Crystal record: TiWRh2 (P4/mmm)

This crystal was modelled from TiWRu2 (Pmmm; itself made from TaRu by substitution) by replacing Ru by Rh.

Structure relaxed by PBEsol in the program VASP. Relaxed separately: the machine-learned potential PET-OMat-S and MS2 (VASP).

Computing times, on virtual CPUs of a shared server
Method | k-points | One run
PBEsol (VASP) | 13×13×6 | 72 s on 1 CPU
MS2 (VASP) | 13×13×6 | 2.9 min on 1 CPU
PET-OMat-S | n/a | under 1 s on 1 CPU
One run is the wall time to compute the 4-atom cell from scratch, at fixed geometry with those k-points, plus any analysis of its bands, orbitals and charges, which differs between methods.

The density of states is a broadened average over interpolated bands, and can be 20% or more from the value at the Fermi level itself. The Fermi velocity is from interpolated bands, which at times puts it 10 to 20% too low.

data_TiWRh2
_symmetry_space_group_name_H-M 'P4/mmm'
_symmetry_Int_Tables_number 123
_cell_length_a 2.78
_cell_length_b 2.78
_cell_length_c 7.472
_cell_angle_alpha 90
_cell_angle_beta 90
_cell_angle_gamma 90
loop_
_atom_site_label
_atom_site_fract_x
_atom_site_fract_y
_atom_site_fract_z
Ti1 0.5 0.5 0
Rh1 0 0 0.2489
W1 0.5 0.5 0.5

Property | PBEsol | PET-OMat-S | MS2
Formation energy (eV/atom) | −0.421 | −0.405 | −0.418
Volume per atom (Å³) | 14.44 | 14.91 | 14.41
Bulk modulus (GPa) | n/a | 228 | n/a
Density of states at E_F (states/eV per atom) | 0.89 | n/a | 0.81
Mean Fermi velocity (10⁵ m/s) | 4.1 | n/a | 4.4

It has no band gap in PBEsol, and the states at the Fermi level are mainly Ti d and Rh d.

At 0 K, PET-OMat-S finds no imaginary vibration in a supercell of 64 atoms.